Relaxed structures: SrCaPd4In2

One point defect at a time was put into SrCaPd4In2: In-on-Ca antisite; Ca-on-Sr antisite; In vacancy. The perfect cell has 32 atoms. Its lattice was held, and the atoms relaxed.

SrCaPd4In2 (P-6m2), relaxed in r2SCAN:
{"group": "P-6m2", "cell": {"a": 4.603, "c": 9.612}, "sites": [["Ca", "1d", "1/3", "2/3", 0.5], ["In", "2i", "2/3", "1/3", 0.263], ["Pd", "2g", 0, 0, 0.3293], ["Pd", "2h", "1/3", "2/3", 0.2002], ["Sr", "1a", 0, 0, 0]]}

SrCaPd4In2 (P-6m2), relaxed in PBEsol:
{"group": "P-6m2", "cell": {"a": 4.573, "c": 9.421}, "sites": [["Ca", "1d", "1/3", "2/3", 0.5], ["In", "2i", "2/3", "1/3", 0.2635], ["Pd", "2g", 0, 0, 0.3314], ["Pd", "2h", "1/3", "2/3", 0.1966], ["Sr", "1a", 0, 0, 0]]}

A neutral In-on-Ca antisite in SrCaPd4In2 (P-6m2), 32-atom cell, relaxed in r2SCAN:
{"group": "P-6m2", "cell": {"a": 9.206, "c": 9.612}, "sites": [["Ca", "3k", 0.1637, 0.3273, 0.5], ["In", "1f", "2/3", "1/3", 0.5], ["In", "2h", "1/3", "2/3", 0.2753], ["In", "6n", 0.3314, 0.1657, 0.2597], ["Pd", "2g", 0, 0, 0.3282], ["Pd", "2i", "2/3", "1/3", 0.214], ["Pd", "6n", 0.1689, 0.3378, 0.2009], ["Pd", "6n", 0.5038, 0.0077, 0.3455], ["Sr", "1a", 0, 0, 0], ["Sr", "3j", 0.0005, 0.5003, 0]]}

A neutral In-on-Ca antisite in SrCaPd4In2 (P-6m2), 32-atom cell, relaxed in PBEsol:
{"group": "P-6m2", "cell": {"a": 9.147, "c": 9.421}, "sites": [["Ca", "3k", 0.0039, 0.5019, 0.5], ["In", "1b", 0, 0, 0.5], ["In", "2i", "2/3", "1/3", 0.2742], ["In", "6n", 0.1679, 0.3359, 0.261], ["Pd", "2g", 0, 0, 0.2105], ["Pd", "2h", "1/3", "2/3", 0.3322], ["Pd", "6n", 0.3259, 0.1629, 0.3446], ["Pd", "6n", 0.502, 0.0039, 0.197], ["Sr", "1c", "1/3", "2/3", 0], ["Sr", "3j", 0.333, 0.1665, 0]]}

A neutral Ca-on-Sr antisite in SrCaPd4In2 (P-6m2), 32-atom cell, relaxed in r2SCAN:
{"group": "P-6m2", "cell": {"a": 9.206, "c": 9.612}, "sites": [["Ca", "1a", 0, 0, 0], ["Ca", "1f", "2/3", "1/3", 0.5], ["Ca", "3k", 0.164, 0.328, 0.5], ["In", "2h", "1/3", "2/3", 0.2644], ["In", "6n", 0.334, 0.167, 0.259], ["Pd", "2g", 0, 0, 0.3126], ["Pd", "2i", "2/3", "1/3", 0.2005], ["Pd", "6n", 0.0004, 0.5002, 0.3299], ["Pd", "6n", 0.1665, 0.3331, 0.1964], ["Sr", "3j", 0.0012, 0.5006, 0]]}

A neutral Ca-on-Sr antisite in SrCaPd4In2 (P-6m2), 32-atom cell, relaxed in PBEsol:
{"group": "P-6m2", "cell": {"a": 9.147, "c": 9.421}, "sites": [["Ca", "1a", 0, 0, 0], ["Ca", "1f", "2/3", "1/3", 0.5], ["Ca", "3k", 0.164, 0.3281, 0.5], ["In", "2h", "1/3", "2/3", 0.2651], ["In", "6n", 0.3339, 0.167, 0.2592], ["Pd", "2g", 0, 0, 0.317], ["Pd", "2i", "2/3", "1/3", 0.1967], ["Pd", "6n", 0.0003, 0.5001, 0.3318], ["Pd", "6n", 0.1664, 0.3328, 0.1928], ["Sr", "3j", 0.0013, 0.5006, 0]]}

A neutral In vacancy in SrCaPd4In2 (P-6m2), 32-atom cell, relaxed in r2SCAN:
{"group": "P3m1", "cell": {"a": 9.206, "c": 9.612}, "sites": [["Ca", "1b", "1/3", "2/3", 0.4953], ["Ca", "3d", 0.3234, 0.1617, 0.4976], ["In", "1a", 0, 0, 0.7392], ["In", "3d", 0.5003, 0.0006, 0.7356], ["In", "3d", 0.5005, 0.001, 0.2636], ["Pd", "1b", "1/3", "2/3", 0.1953], ["Pd", "1b", "1/3", "2/3", 0.7993], ["Pd", "1c", "2/3", "1/3", 0.3368], ["Pd", "1c", "2/3", "1/3", 0.6651], ["Pd", "3d", 0.1653, 0.3305, 0.3271], ["Pd", "3d", 0.1668, 0.3336, 0.6719], ["Pd", "3d", 0.3266, 0.1633, 0.2041], ["Pd", "3d", 0.3343, 0.1672, 0.7977], ["Sr", "1c", "2/3", "1/3", 0.0048], ["Sr", "3d", 0.1641, 0.3282, 0.0024]]}

A neutral In vacancy in SrCaPd4In2 (P-6m2), 32-atom cell, relaxed in PBEsol:
{"group": "P3m1", "cell": {"a": 9.147, "c": 9.421}, "sites": [["Ca", "1b", "1/3", "2/3", 0.4954], ["Ca", "3d", 0.3235, 0.1617, 0.4975], ["In", "1a", 0, 0, 0.7384], ["In", "3d", 0.5002, 0.0004, 0.7352], ["In", "3d", 0.5003, 0.0007, 0.2641], ["Pd", "1b", "1/3", "2/3", 0.1913], ["Pd", "1b", "1/3", "2/3", 0.8036], ["Pd", "1c", "2/3", "1/3", 0.3382], ["Pd", "1c", "2/3", "1/3", 0.6643], ["Pd", "3d", 0.165, 0.3301, 0.329], ["Pd", "3d", 0.1669, 0.3338, 0.67], ["Pd", "3d", 0.3267, 0.1633, 0.201], ["Pd", "3d", 0.3342, 0.1671, 0.8007], ["Sr", "1c", "2/3", "1/3", 0.0049], ["Sr", "3d", 0.1637, 0.3274, 0.0024]]}
